Relaxed structures: NaSn5

In NaSn5, every Sn atom was replaced by Si, Ge or Pb. Each began in the structure of NaSn5, and the atoms and the lattice relaxed within its symmetry.

NaSn5 (P-421m), relaxed in r2SCAN (VASP):
{"group": "P-42_1m", "cell": {"a": 6.355, "c": 8.895}, "sites": [["Na", "2c", 0, 0.5, 0.786], ["Sn", "2a", 0, 0, 0], ["Sn", "4e", 0.1572, 0.3428, 0.1807], ["Sn", "4e", 0.2439, 0.2561, 0.496]]}

NaSi5 (P-421m), relaxed in PBEsol (Quantum ESPRESSO):
{"group": "P-42_1m", "cell": {"a": 5.339, "c": 7.508}, "sites": [["Na", "2c", 0, 0.5, 0.7972], ["Si", "2a", 0, 0, 0], ["Si", "4e", 0.1528, 0.3472, 0.1756], ["Si", "4e", 0.2396, 0.2604, 0.483]]}

NaGe5 (P-421m), relaxed in PBEsol (Quantum ESPRESSO):
{"group": "P-42_1m", "cell": {"a": 5.601, "c": 7.809}, "sites": [["Ge", "2a", 0, 0, 0], ["Ge", "4e", 0.1537, 0.3463, 0.1793], ["Ge", "4e", 0.2407, 0.2593, 0.492], ["Na", "2c", 0, 0.5, 0.7966]]}

NaPb5 (P-421m), unstable to distortion according to a learned potential, relaxed in PBEsol (Quantum ESPRESSO):
{"group": "P-42_1m", "cell": {"a": 6.575, "c": 8.985}, "sites": [["Na", "2c", 0, 0.5, 0.8115], ["Pb", "2a", 0, 0, 0], ["Pb", "4e", 0.1625, 0.3375, 0.1999], ["Pb", "4e", 0.216, 0.716, 0.4729]]}

NaPb5 (P-421m), held on the lattice of NaSn5, relaxed in r2SCAN (VASP):
{"group": "P-42_1m", "cell": {"a": 6.355, "c": 8.893}, "sites": [["Na", "2c", 0, 0.5, 0.9971], ["Pb", "2a", 0, 0, 0], ["Pb", "4e", 0.2436, 0.2564, 0.6495], ["Pb", "4e", 0.2439, 0.2561, 0.2763]]}

NaPb5 (P-421m), held on the lattice of NaSn5, relaxed in PBEsol (Quantum ESPRESSO):
{"group": "P-42_1m", "cell": {"a": 6.301, "c": 8.73}, "sites": [["Na", "2c", 0, 0.5, 0.9777], ["Pb", "2a", 0, 0, 0], ["Pb", "4e", 0.2247, 0.2753, 0.2747], ["Pb", "4e", 0.2265, 0.2735, 0.6446]]}
